Orthorhombic Mn2NbB4 from first principles

Mn2NbB4 was built from Ti2NbB4 (Immm) by replacing Ti by Zr, then replacing Zr by Mn.

Method
PBEsol: plane-wave DFT (Quantum ESPRESSO), gave the structure
PET-OMat-S: machine-learned potential, relaxed for itself
r2SCAN: meta-GGA DFT (GPAW), at the PBEsol geometry

Computing times, on virtual CPUs of a shared AMD EPYC server
Method | k-points | One run
PBEsol (Quantum ESPRESSO) | 12×12×12 | 2.3 min on 16 CPUs
r2SCAN (GPAW) | 12×12×12 | not given
MS-B86bl (VASP) | 12×12×12 | not given
PET-OMat-S | n/a | under 1 s on 1 CPU
One run is the wall time to compute the 7-atom cell from scratch, at fixed geometry with those k-points, plus any analysis of its bands, orbitals and charges, which differs between methods.

The formation energy's elemental references include antiferromagnetic fcc Mn. The density of states is a broadened average over interpolated bands, and can be 20% or more from the value at the Fermi level itself. Bulk Mn2NbB4 was computed with parallel spins. At its relaxed geometry under PBEsol, one antiparallel start ends about 175 meV per magnetic atom higher, and no other order was tried.

Properties
Property | PBEsol | PET-OMat-S | r2SCAN
Formation energy (eV/atom) | −0.651 | −0.581 | n/a
Spin moment per atom (μB) | 0.55 | n/a | 0.63
Volume per atom (Å³) | 8.61 | 8.86 | n/a
Bulk modulus (GPa) | n/a | 261 | n/a
Density of states at E_F (states/eV per atom) | 0.36 | n/a | 0.25

It has no band gap in PBEsol, and the states at the Fermi level are mainly Mn d.

Stability
At 0 K, PET-OMat-S finds no imaginary vibration in a supercell of 28 atoms.

Structure
The crystal is orthorhombic (Immm). Its primitive cell in fractional coordinates:
a, b, c = 3.017, 3.12, 6.758 Å; α, β, γ = 103.35°, 102.9°, 90°
B 0.6476 0.6476 0.2952
B 0.3524 0.3524 0.7048
B 0.0726 0.5726 0.1452
B 0.9274 0.4274 0.8548
Mn 0.8129 0.8129 0.6257
Mn 0.1871 0.1871 0.3743
Nb 0.5 0 0